Relaxed structures: HfTiN2O

Shear strain was applied to HfTiN2O between [100] and [010]. The strain is the decrease of the right angle between them, in hundredths of a radian. Indices refer to the conventional cell of the ordered crystal (Cm). Only the atoms relaxed in the strained cells.

HfTiN2O (Cm), +1.12% shear strain between [100] and [010], relaxed in PBEsol (VASP):
15
Lattice="-0.0176 -3.1446 0 6.6127 1.6093 0.0002 -1.3756 -0.0077 7.7238" pbc="T T T"
O 0.078 -1.559 0.098
N 4.265 -1.563 0.134
Hf 2.317 -1.563 0.951
Hf 5.851 -1.522 1.499
N 1.273 0.013 2.187
N 5.635 0.051 2.781
O 3.323 -1.555 2.934
Hf 1.11 -1.56 3.697
Ti 4.211 0.038 4.138
O 2.005 0.014 4.793
N -0.446 -1.592 5.185
N 3.994 -1.547 5.488
Ti -0.774 -0.031 6.228
Ti 2.746 0.002 6.668
N 0.937 0.002 7.287

HfTiN2O (Cm), +2.25% shear strain between [100] and [010], relaxed in PBEsol (VASP) (doubtful: the cells may differ in a second way, such as a distortion that only some of them made, so their differences needn't come from the stated change):
15
Lattice="-0.0354 -3.1446 0 6.6216 1.6466 0.0002 -1.3756 -0.0155 7.7238" pbc="T T T"
O 0.08 -1.455 0.11
N 4.26 -1.516 0.131
Hf 2.313 -1.519 0.954
Hf 5.836 -1.44 1.508
N 1.271 0.057 2.187
N 5.636 0.144 2.784
O 3.316 -1.515 2.925
Hf 1.097 -1.54 3.698
Ti 4.209 0.023 4.138
O 2.014 0.027 4.787
N -0.455 -1.703 5.179
N 3.992 -1.57 5.481
Ti -0.783 -0.227 6.241
Ti 2.738 0.031 6.664
N 0.935 0.039 7.281

HfTiN2O (Cm), +3.38% shear strain between [100] and [010], relaxed in PBEsol (VASP) (doubtful: the cells may differ in a second way, such as a distortion that only some of them made, so their differences needn't come from the stated change):
15
Lattice="-0.0531 -3.1446 0 6.6304 1.6839 0.0002 -1.3756 -0.0233 7.7238" pbc="T T T"
O 0.078 -1.451 0.111
N 4.251 -1.511 0.132
Hf 2.304 -1.512 0.955
Hf 5.828 -1.394 1.507
N 1.271 0.067 2.187
N 5.636 0.191 2.783
O 3.304 -1.5 2.928
Hf 1.088 -1.529 3.698
Ti 4.209 0.065 4.138
O 2.015 0.041 4.786
N -0.467 -1.714 5.177
N 3.982 -1.542 5.483
Ti -0.784 -0.238 6.241
Ti 2.735 0.029 6.663
N 0.934 0.037 7.28
